Relaxed structures: Li2S

In Li2S, a fraction x of the S atoms was replaced by Te. Every composition used one cell of 12 atoms with 4 of these sites, and the atoms and the lattice relaxed.

Li8Te3S (Pm-3m), relaxed in PBEsol (VASP):
{"group": "Pm-3m", "cell": {"a": 6.253}, "sites": [["Li", "8g", 0.263, 0.263, 0.263], ["S", "1b", 0.5, 0.5, 0.5], ["Te", "3d", 0, 0, 0.5]]}
